Relaxed structures: V2MoO8

In V2MoO8, every V atom was replaced by Nb or Ta. Each began in the structure of V2MoO8, and the atoms and the lattice relaxed within its symmetry.

V2MoO8 (Cmm2), relaxed in PBEsol (our DFT code) (doubtful: two programs disagree under PBEsol):
{"group": "Cmm2", "cell": {"a": 3.648, "b": 19.156, "c": 4.072}, "sites": [["Mo", "2a", 0, 0, 0.9743], ["O", "2a", 0, 0, 0.3929], ["O", "2b", 0, 0.5, 0.8804], ["O", "4e", 0, 0.0979, 0.9026], ["O", "4e", 0, 0.187, 0.3893], ["O", "4e", 0, 0.2909, 0.9165], ["V", "4e", 0, 0.1881, 0.9991]]}

V2MoO8 (Cmm2), relaxed in AM05 (VASP):
{"group": "Cmm2", "cell": {"a": 3.648, "b": 19.166, "c": 4.137}, "sites": [["Mo", "2a", 0, 0, 0.0238], ["O", "2a", 0, 0, 0.613], ["O", "2b", 0, 0.5, 0.1183], ["O", "4e", 0, 0.0978, 0.0969], ["O", "4e", 0, 0.1862, 0.6142], ["O", "4e", 0, 0.2908, 0.0808], ["V", "4e", 0, 0.1879, 0.9991]]}

Nb2MoO8 (Cmm2), unstable to distortion according to a learned potential, relaxed in AM05 (VASP):
{"group": "Cmm2", "cell": {"a": 3.773, "b": 20.565, "c": 3.945}, "sites": [["Mo", "2a", 0, 0, 0.9787], ["Nb", "4e", 0, 0.1831, 0.9514], ["O", "2a", 0, 0, 0.414], ["O", "2b", 0, 0.5, 0.9209], ["O", "4e", 0, 0.0912, 0.9077], ["O", "4e", 0, 0.1835, 0.4075], ["O", "4e", 0, 0.29, 0.908]]}

Ta2MoO8 (Cmm2), unstable to distortion according to a learned potential, relaxed in AM05 (VASP):
{"group": "Cmm2", "cell": {"a": 3.788, "b": 20.626, "c": 3.889}, "sites": [["Mo", "2a", 0, 0, 0.9889], ["O", "2a", 0, 0, 0.4316], ["O", "2b", 0, 0.5, 0.9363], ["O", "4e", 0, 0.091, 0.9214], ["O", "4e", 0, 0.1832, 0.4139], ["O", "4e", 0, 0.2896, 0.915], ["Ta", "4e", 0, 0.183, 0.9028]]}

Ta2MoO8 (Cmm2), held on the lattice of V2MoO8, relaxed in r2SCAN (our DFT code) (doubtful: two programs disagree under PBEsol):
{"group": "Cmm2", "cell": {"a": 3.641, "b": 19.146, "c": 4.145}, "sites": [["Mo", "2a", 0, 0, 0.0224], ["O", "2a", 0, 0, 0.4282], ["O", "2b", 0, 0.5, 0.9468], ["O", "4e", 0, 0.0896, 0.8659], ["O", "4e", 0, 0.1825, 0.4021], ["O", "4e", 0, 0.2914, 0.8919], ["Ta", "4e", 0, 0.1826, 0.9727]]}

Ta2MoO8 (Cmm2), held on the lattice of V2MoO8, relaxed in PBEsol (our DFT code) (doubtful: two programs disagree under PBEsol):
{"group": "Cmm2", "cell": {"a": 3.648, "b": 19.156, "c": 4.071}, "sites": [["Mo", "2a", 0, 0, 0.0194], ["O", "2a", 0, 0, 0.4348], ["O", "2b", 0, 0.5, 0.9492], ["O", "4e", 0, 0.0897, 0.8658], ["O", "4e", 0, 0.1834, 0.4074], ["O", "4e", 0, 0.2914, 0.8896], ["Ta", "4e", 0, 0.1831, 0.9669]]}

Ta2MoO8 (Cmm2), held on the lattice of V2MoO8, relaxed in AM05 (VASP):
{"group": "Cmm2", "cell": {"a": 3.648, "b": 19.165, "c": 4.138}, "sites": [["Mo", "2a", 0, 0, 0.0209], ["O", "2a", 0, 0, 0.429], ["O", "2b", 0, 0.5, 0.9511], ["O", "4e", 0, 0.0896, 0.8667], ["O", "4e", 0, 0.1827, 0.403], ["O", "4e", 0, 0.2913, 0.8907], ["Ta", "4e", 0, 0.1829, 0.9705]]}
